Relaxed structures: CdAs

Films of CdAs with (010) faces were cut to different thicknesses. Each has the bulk's composition, and bare surfaces. The in-plane lattice was held at the bulk's, and all atoms relaxed.

CdAs (Pbca), relaxed in PBEsol (GPAW):
{"group": "Pbca", "cell": {"a": 5.951, "b": 7.797, "c": 8.003}, "sites": [["As", "8c", 0.1341, 0.0663, 0.0972], ["Cd", "8c", 0.0454, 0.629, 0.8623]]}

The (010) surface of CdAs (Pbca), 3.9 Å film, relaxed in PBEsol (GPAW):
8
Lattice="8.0026 0 0 0 5.9506 0 0 0 15.0304" pbc="T T F"
As 7.744 2.257 6.501
As 4.26 5.232 6.501
Cd 5.306 2.574 7.308
Cd 6.698 5.549 7.308
Cd 1.305 0.401 7.723
Cd 2.697 3.377 7.723
As 3.742 0.718 8.53
As 0.259 3.694 8.53

The (010) surface of CdAs (Pbca), 7.8 Å film, relaxed in PBEsol (GPAW):
16
Lattice="8.0026 0 0 0 5.9506 0 0 0 18.9402" pbc="T T F"
As 0.849 2.069 6.727
As 3.153 5.045 6.727
Cd 6.974 0.323 7.189
Cd 5.03 3.298 7.189
As 4.538 0.716 7.987
As 7.466 3.691 7.987
Cd 2.57 2.843 8.602
Cd 1.432 5.818 8.602
Cd 6.571 2.843 10.338
Cd 5.433 5.818 10.338
As 0.537 0.716 10.953
As 3.465 3.691 10.953
Cd 2.973 0.323 11.751
Cd 1.029 3.298 11.751
As 4.85 2.069 12.213
As 7.154 5.045 12.213

The (010) surface of CdAs (Pbca), 11.7 Å film, relaxed in PBEsol (GPAW):
24
Lattice="8.0026 0 0 0 5.9506 0 0 0 22.8501" pbc="T T F"
As 0.828 2.154 6.689
As 3.173 5.129 6.689
Cd 6.977 0.417 7.242
Cd 5.027 3.392 7.242
As 4.532 0.784 8.006
As 7.472 3.759 8.006
Cd 2.545 2.851 8.574
Cd 1.456 5.827 8.574
Cd 6.931 2.74 10.379
Cd 5.073 5.715 10.379
As 0.799 0.804 10.954
As 3.202 3.779 10.954
As 4.801 2.171 11.896
As 7.203 5.147 11.896
Cd 2.929 0.236 12.471
Cd 1.072 3.211 12.471
Cd 6.546 0.124 14.276
Cd 5.458 3.099 14.276
As 0.531 2.192 14.844
As 3.471 5.167 14.844
Cd 2.976 2.559 15.608
Cd 1.026 5.534 15.608
As 4.83 0.821 16.161
As 7.174 3.796 16.161
